Relaxed structures: LaMnSi2

Films of LaMnSi2 with (001) faces were cut to different thicknesses. Each has the bulk's composition, and bare surfaces. The in-plane lattice was held at the bulk's, and all atoms relaxed.

LaMnSi2 (Cmcm), spin-polarized, relaxed in PBE (VASP):
{"group": "Cmcm", "cell": {"a": 4.159, "b": 17.728, "c": 4.026}, "sites": [["La", "4c", 0, 0.1026, 0.75], ["Mn", "4c", 0, 0.2492, 0.25], ["Si", "4c", 0, 0.32, 0.75], ["Si", "4c", 0, 0.4635, 0.75]]}

The (001) surface of LaMnSi2 (Cmcm), 4.0 Å film, spin-polarized, relaxed in PBE (VASP):
8
Lattice="9.1049 0.0001 0 -0.9501 4.0495 0 0 0 15.0142" pbc="T T F"
Si 0.046 2.147 6.436
La 6.507 3.663 6.467
Mn 4.08 0.957 6.676
Si 2.379 2.694 6.655
Mn 4.075 3.092 8.338
Si 5.776 1.355 8.359
La 1.648 0.387 8.547
Si 8.109 1.903 8.578

The (001) surface of LaMnSi2 (Cmcm), 6.0 Å film, spin-polarized, relaxed in PBE (VASP):
12
Lattice="9.1049 0.0001 0 -0.9501 4.0495 0 0 0 17.0285" pbc="T T F"
Si 0.092 2.158 6.393
La 6.453 3.65 6.494
Si 2.544 2.733 6.62
Mn 4.179 0.98 6.859
La 1.657 0.389 8.514
Si 5.797 1.36 8.514
Si 8.123 1.906 8.514
Mn 3.979 3.07 8.514
Mn 4.179 0.98 10.17
Si 2.544 2.733 10.409
La 6.453 3.65 10.535
Si 0.092 2.158 10.635

The (001) surface of LaMnSi2 (Cmcm), 8.1 Å film, spin-polarized, relaxed in PBE (VASP):
16
Lattice="9.1049 0.0001 0 -0.9501 4.0495 0 0 0 19.0427" pbc="T T F"
Si 0.039 2.145 6.385
La 6.33 3.621 6.52
Si 2.578 2.741 6.593
Mn 4.181 0.981 6.819
La 1.678 0.394 8.442
Si 8.042 1.887 8.475
Si 5.663 1.329 8.609
Mn 3.906 3.053 8.599
Mn 4.249 0.997 10.444
Si 2.492 2.721 10.433
Si 0.113 2.163 10.568
La 6.477 3.656 10.6
Mn 3.973 3.068 12.223
La 1.824 0.428 12.523
Si 5.577 1.308 12.45
Si 8.116 1.904 12.657
